Relaxed structures: KCdN3O6

One point defect at a time was put into KCdN3O6: N vacancy; O interstitial. The perfect cell has 33 atoms. Its lattice was held, and the atoms relaxed.

KCdN3O6 (R3), relaxed in HSE06:
{"group": "R3", "cell": {"a": 7.673, "c": 9.168}, "sites": [["Cd", "3a", 0, 0, 0.47], ["K", "3a", 0, 0, 0.9915], ["N", "9b", 0.1692, 0.386, 0.3131], ["O", "9b", 0.0039, 0.2341, 0.288], ["O", "9b", 0.1153, 0.738, 0.4193]]}

A neutral N vacancy in KCdN3O6 (R3), 33-atom cell, spin-polarized, relaxed in HSE06:
32
Lattice="-3.8365 -6.645 0 3.8365 -6.645 0 0 0 9.1676" pbc="T T T"
O 1.337 -2.891 0.717
O 0.557 -6.351 0.813
O -1.959 -3.986 0.808
Cd -0.002 -8.883 1.295
O -0.858 -11.776 2.715
O -2.052 -6.718 2.67
O -0.895 -1.607 2.67
N -0.163 -10.767 2.912
N 1.732 -8.139 2.91
N -1.514 -7.811 2.897
K 0.047 -4.45 3.02
O 0.613 -10.815 3.862
O -1.929 -8.435 3.871
O 1.435 -7.477 3.904
Cd 0.012 -0.102 4.377
O -0.895 -5.894 5.622
O 1.844 -4.415 5.707
N -2.099 -5.878 5.914
K 0.223 -8.907 6.05
N 2.324 -5.525 5.962
O -0.683 -2.752 5.978
O -0.006 -1.652 6.162
O 1.835 -6.116 6.93
O -2.406 -5.235 6.918
Cd -0.001 -4.462 7.371
O -0.944 -10.332 8.719
O 1.777 -8.891 8.812
O -0.867 -7.316 8.779
N 1.675 -3.535 8.896
K 3.776 -6.732 9.01
N -0.192 -6.301 9.008
N -1.523 -3.348 9.024

A neutral N vacancy in KCdN3O6 (R3), 33-atom cell, spin-polarized, relaxed in PBEsol:
32
Lattice="-3.7978 -6.578 0 3.7978 -6.578 0 0 0 9.0662" pbc="T T T"
O 1.339 -2.869 0.731
O 0.542 -6.284 0.827
O -1.937 -3.963 0.814
Cd 0.001 -8.793 1.293
O -2.047 -6.635 2.614
O 2.903 -5.078 2.668
O -0.866 -1.643 2.657
N -0.181 -10.645 2.878
N 1.709 -8.09 2.89
N -1.483 -7.725 2.87
K 0.037 -4.421 2.981
O 0.614 -10.716 3.83
O -1.893 -8.345 3.864
O 1.407 -7.389 3.873
Cd 0.004 -0.084 4.331
O -0.867 -5.843 5.53
O 1.824 -4.332 5.635
N -2.079 -5.838 5.843
N 2.318 -5.451 5.895
O -0.715 -2.718 5.915
K 0.204 -8.818 5.978
O -0.025 -1.606 6.111
O 1.819 -6.059 6.866
O -2.388 -5.182 6.857
Cd -0.006 -4.41 7.302
O -0.901 -10.231 8.583
O 1.783 -8.765 8.723
O -0.881 -7.255 8.653
N 1.67 -3.506 8.783
K -0.025 -0.128 8.844
N -0.209 -6.226 8.906
N -1.474 -3.303 8.939

A neutral N vacancy in KCdN3O6 (R3), 33-atom cell, spin-polarized, relaxed in r2SCAN:
32
Lattice="-3.7912 -6.5666 0 3.7912 -6.5666 0 0 0 9.0469" pbc="T T T"
O 1.346 -2.877 0.741
O 0.561 -6.27 0.82
O -1.94 -3.937 0.789
Cd 0.006 -8.777 1.265
O -2.029 -6.606 2.608
O 2.923 -5.089 2.629
O -0.864 -1.614 2.619
N -0.171 -10.639 2.864
N 1.706 -8.065 2.868
N -1.476 -7.703 2.854
K 0.043 -4.382 3.035
O 0.597 -10.713 3.835
O -1.904 -8.328 3.837
O 1.413 -7.379 3.862
Cd 0.006 -0.1 4.314
O -0.866 -5.899 5.56
O 1.81 -4.344 5.612
O -0.739 -2.767 5.811
N -2.083 -5.858 5.857
N 2.319 -5.455 5.885
K 0.188 -8.785 6.001
O -0.042 -1.667 6.06
O -2.384 -5.169 6.846
O 1.836 -6.046 6.869
Cd -0.006 -4.399 7.257
O -0.9 -10.209 8.556
O -0.882 -7.233 8.65
O 1.788 -8.733 8.678
N 1.664 -3.498 8.765
N -0.202 -6.206 8.89
N -1.471 -3.283 8.892
K 3.741 -6.573 9.009

A neutral N vacancy in KCdN3O6 (R3), 33-atom cell, spin-polarized, relaxed in r2SCAN+D3(BJ):
32
Lattice="-3.7731 -6.5352 0 3.7731 -6.5352 0 0 0 8.983" pbc="T T T"
O 1.336 -2.858 0.739
O 0.56 -6.237 0.817
O -1.923 -3.918 0.786
Cd 0.008 -8.735 1.253
O -2.017 -6.567 2.584
O 2.902 -5.063 2.606
O -0.857 -1.606 2.594
N -0.172 -10.583 2.843
N 1.695 -8.028 2.847
N -1.463 -7.664 2.833
K 0.039 -4.356 3.028
O 0.599 -10.661 3.812
O -1.895 -8.289 3.814
O 1.403 -7.341 3.84
Cd 0.006 -0.1 4.284
O -0.859 -5.882 5.521
O 1.809 -4.317 5.571
O -0.746 -2.763 5.743
N -2.076 -5.841 5.819
N 2.316 -5.429 5.844
K 0.179 -8.739 5.971
O -0.051 -1.668 6.021
O 1.831 -6.022 6.825
O -2.377 -5.146 6.804
Cd -0.006 -4.374 7.199
O -0.891 -10.169 8.495
O 1.781 -8.685 8.606
O -0.882 -7.199 8.58
N 1.655 -3.484 8.701
N -0.204 -6.171 8.825
N -1.456 -3.264 8.824
K 3.727 -6.542 8.962

A neutral O interstitial in KCdN3O6 (R3), 33-atom cell, relaxed in HSE06:
34
Lattice="-3.8365 -6.645 0 3.8365 -6.645 0 0 0 9.1676" pbc="T T T"
O 1.445 -2.92 0.774
O 0.542 -6.345 0.868
O -1.902 -3.965 0.881
Cd -0.024 -8.843 1.291
O 2.771 -8.107 2.552
O -2.155 -6.748 2.689
O 2.883 -5.06 2.68
N -1.693 -7.9 2.793
N -0.196 -10.747 2.909
N 1.577 -8.095 2.869
K -0.007 -4.417 3.041
O -2.278 -8.666 3.546
O 0.581 -10.883 3.851
O 1.284 -7.474 3.89
Cd 3.648 -6.692 4.251
O -2.108 -6.933 5.504
O -0.906 -2.998 5.588
O 2.015 -4.366 5.836
N -0.376 -1.938 5.933
K 0.062 -8.905 6.017
O -0.371 -5.858 6.034
N 2.48 -5.505 6.015
N -1.607 -6.013 6.147
O -2.267 -5.284 6.883
O 2.146 -6.083 7.04
O 0.266 -1.977 6.988
Cd 0.162 -4.271 7.519
O -0.821 -7.273 8.74
O 1.73 -8.938 8.795
O -0.82 -10.439 8.857
N -0.153 -6.265 9.028
N 1.8 -3.65 9.023
K -3.791 -6.699 9.125
N -1.523 -3.359 9.054

A neutral O interstitial in KCdN3O6 (R3), 33-atom cell, relaxed in PBEsol:
34
Lattice="-3.7978 -6.578 0 3.7978 -6.578 0 0 0 9.0662" pbc="T T T"
O 1.412 -2.874 0.783
O 0.53 -6.275 0.864
O -1.89 -3.938 0.886
Cd -0.033 -8.757 1.284
O 2.772 -8.002 2.464
O 2.815 -5.005 2.648
O -2.091 -6.626 2.702
N 1.572 -8.026 2.811
N -1.664 -7.81 2.778
N -0.217 -10.615 2.885
K -0.017 -4.383 3.01
O -2.295 -8.588 3.501
O 0.58 -10.761 3.827
O 1.281 -7.41 3.854
Cd 3.612 -6.623 4.222
O -2.06 -6.948 5.462
O -0.895 -2.98 5.503
O 2.03 -4.281 5.774
O -0.321 -5.796 5.915
N -0.401 -1.893 5.873
K 0.103 -8.804 5.962
N 2.482 -5.44 5.959
N -1.567 -5.98 6.066
O -2.24 -5.234 6.797
O 0.236 -1.925 6.946
O 2.115 -6.03 6.982
Cd 0.154 -4.228 7.433
O -0.841 -7.215 8.609
O 1.689 -8.84 8.665
O -0.807 -10.378 8.771
N -0.173 -6.193 8.91
N 1.762 -3.641 8.94
N -1.511 -3.332 8.94
K -3.754 -6.628 9.03

A neutral O interstitial in KCdN3O6 (R3), 33-atom cell, relaxed in r2SCAN:
34
Lattice="-3.7912 -6.5666 0 3.7912 -6.5666 0 0 0 9.0469" pbc="T T T"
K -3.746 -6.596 0.015
O 0.523 -6.282 0.845
O 1.423 -2.898 0.791
O -1.905 -3.939 0.879
Cd -0.029 -8.745 1.263
O 2.767 -8.026 2.482
O 2.824 -5.007 2.628
O -2.101 -6.627 2.67
N 1.565 -8.024 2.82
N -1.655 -7.803 2.768
N -0.206 -10.606 2.879
K -0.023 -4.395 3.039
O -2.275 -8.574 3.503
O 0.58 -10.761 3.827
O 1.278 -7.38 3.846
Cd 3.609 -6.615 4.199
O -2.07 -6.927 5.452
O -0.901 -2.953 5.514
O -0.33 -5.767 5.848
O 2.009 -4.265 5.75
N 2.467 -5.42 5.945
N -0.404 -1.868 5.884
K 0.104 -8.784 6.001
N -1.566 -5.958 6.034
O -2.222 -5.214 6.781
O 2.093 -6 6.97
O 0.237 -1.907 6.952
Cd 0.152 -4.217 7.393
O -0.839 -7.218 8.566
O -0.793 -10.343 8.723
O 1.708 -8.812 8.662
N -0.174 -6.195 8.869
N 1.769 -3.642 8.91
N -1.502 -3.327 8.928

A neutral O interstitial in KCdN3O6 (R3), 33-atom cell, relaxed in r2SCAN+D3(BJ):
34
Lattice="-3.7731 -6.5352 0 3.7731 -6.5352 0 0 0 8.983" pbc="T T T"
K -3.725 -6.554 0.033
O 0.519 -6.249 0.837
O 1.413 -2.89 0.79
O -1.903 -3.935 0.872
Cd -0.029 -8.704 1.25
O 2.759 -8 2.465
O 2.808 -4.985 2.604
O -2.086 -6.592 2.652
N 1.557 -7.994 2.802
N -1.641 -7.769 2.75
N -0.204 -10.553 2.859
K -0.026 -4.382 3.026
O -2.263 -8.541 3.481
O 0.584 -10.711 3.805
O 1.268 -7.342 3.821
Cd 3.594 -6.585 4.172
O -2.05 -6.917 5.419
O -0.908 -2.925 5.479
O 2.006 -4.234 5.708
O -0.327 -5.719 5.768
N 2.459 -5.39 5.905
N -0.412 -1.841 5.854
K 0.109 -8.742 5.976
N -1.556 -5.931 5.978
O -2.213 -5.19 6.726
O 2.072 -5.972 6.924
O 0.231 -1.883 6.919
Cd 0.147 -4.193 7.333
O -0.838 -7.187 8.49
O 1.705 -8.766 8.603
O -0.785 -10.297 8.652
N -0.177 -6.163 8.797
N 1.759 -3.633 8.846
N -1.492 -3.316 8.865
